Relaxed structures: NiSi

Films of NiSi with (001) faces were cut to different thicknesses. Each has the bulk's composition, and bare surfaces. The in-plane lattice was held at the bulk's, and all atoms relaxed.

The (001) surface of NiSi (Pnma), 5.5 Å film, relaxed in LDA (VASP):
8
Lattice="5.0495 0 0 0 3.3542 0 0 0 17.507" pbc="T T F"
Si 4.133 2.516 6.824
Ni 2.689 0.839 7.172
Ni 0.092 0.839 7.802
Si 1.588 2.516 8.151
Si 3.462 0.839 9.356
Ni 4.957 2.516 9.705
Ni 2.36 2.516 10.335
Si 0.916 0.839 10.683

The (001) surface of NiSi (Pnma), 8.2 Å film, relaxed in LDA (VASP):
12
Lattice="5.0495 0 0 0 3.3542 0 0 0 20.2433" pbc="T T F"
Si 4.084 2.516 6.766
Ni 2.63 0.839 7.134
Ni 0.064 0.839 7.754
Si 1.593 2.516 8.223
Si 3.446 0.839 9.273
Ni 4.996 2.516 9.777
Ni 2.471 2.516 10.467
Si 0.921 0.839 10.97
Si 4.118 2.516 12.02
Ni 2.588 0.839 12.489
Ni 0.105 0.839 13.109
Si 1.56 2.516 13.478

The (001) surface of NiSi (Pnma), 10.9 Å film, relaxed in LDA (VASP):
16
Lattice="5.0495 0 0 0 3.3542 0 0 0 22.9797" pbc="T T F"
Si 4.101 2.516 6.739
Ni 2.641 0.839 7.131
Ni 0.074 0.839 7.761
Si 1.607 2.516 8.218
Si 3.455 0.839 9.267
Ni 5.011 2.516 9.786
Ni 2.476 2.516 10.458
Si 0.91 0.839 11.008
Si 4.139 2.516 11.972
Ni 2.573 0.839 12.522
Ni 0.039 0.839 13.194
Si 1.595 2.516 13.713
Si 3.443 0.839 14.762
Ni 4.976 2.516 15.219
Ni 2.408 2.516 15.849
Si 0.949 0.839 16.24

The (001) surface of NiSi (Pnma), 13.7 Å film, relaxed in LDA (VASP):
20
Lattice="5.0495 0 0 0 3.3542 0 0 0 25.716" pbc="T T F"
Si 4.094 2.516 6.734
Ni 2.635 0.839 7.136
Ni 0.067 0.839 7.755
Si 1.6 2.516 8.217
Si 3.451 0.839 9.267
Ni 5.004 2.516 9.778
Ni 2.466 2.516 10.464
Si 0.901 0.839 11.004
Si 4.132 2.516 11.969
Ni 2.561 0.839 12.526
Ni 0.036 0.839 13.19
Si 1.608 2.516 13.747
Si 3.425 0.839 14.712
Ni 4.991 2.516 15.252
Ni 2.479 2.516 15.938
Si 0.926 0.839 16.449
Si 4.125 2.516 17.499
Ni 2.592 0.839 17.961
Ni 0.11 0.839 18.58
Si 1.569 2.516 18.982
